Relaxed structures: Sr4HgCdGe2

One point defect at a time was put into Sr4HgCdGe2: Sr vacancy (next to 3 Cd, 4 Ge and 1 Hg); Sr vacancy (next to 1 Cd, 4 Ge and 3 Hg). The perfect cell has 32 atoms. Its lattice was held, and the atoms relaxed.

A neutral Sr vacancy (next to 3 Cd, 4 Ge and 1 Hg) in Sr4HgCdGe2 (R-3m), 32-atom cell, relaxed in PBEsol (Quantum ESPRESSO):
{"group": "R3m", "cell": {"a": 10.91, "c": 26.736}, "sites": [["Cd", "3a", 0, 0, 0.5014], ["Cd", "9b", 0.0985, 0.1971, 0.8508], ["Ge", "3a", 0, 0, 0.2514], ["Ge", "3a", 0, 0, 0.7599], ["Ge", "9b", 0.1684, 0.3367, 0.083], ["Ge", "9b", 0.1771, 0.3542, 0.5788], ["Hg", "3a", 0, 0, 0.9613], ["Hg", "9b", 0.1688, 0.3376, 0.3316], ["Sr", "3a", 0, 0, 0.1238], ["Sr", "3a", 0, 0, 0.374], ["Sr", "3a", 0, 0, 0.6253], ["Sr", "9b", 0.0081, 0.504, 0.1217], ["Sr", "9b", 0.0116, 0.5058, 0.8723], ["Sr", "9b", 0.1698, 0.3396, 0.9607], ["Sr", "9b", 0.1715, 0.3429, 0.7101]]}

A neutral Sr vacancy (next to 1 Cd, 4 Ge and 3 Hg) in Sr4HgCdGe2 (R-3m), 32-atom cell, relaxed in PBEsol (Quantum ESPRESSO):
{"group": "R3m", "cell": {"a": 10.91, "c": 26.736}, "sites": [["Cd", "3a", 0, 0, 0.1196], ["Cd", "9b", 0.1736, 0.3473, 0.3322], ["Ge", "3a", 0, 0, 0.2366], ["Ge", "3a", 0, 0, 0.7381], ["Ge", "9b", 0.0051, 0.5025, 0.7486], ["Ge", "9b", 0.167, 0.334, 0.5823], ["Hg", "3a", 0, 0, 0.4919], ["Hg", "9b", 0.1805, 0.361, 0.8277], ["Sr", "3a", 0, 0, 0.3707], ["Sr", "3a", 0, 0, 0.6179], ["Sr", "3a", 0, 0, 0.8711], ["Sr", "9b", 0.1675, 0.335, 0.9524], ["Sr", "9b", 0.168, 0.336, 0.2037], ["Sr", "9b", 0.1718, 0.3435, 0.457], ["Sr", "9b", 0.1797, 0.3595, 0.7057]]}
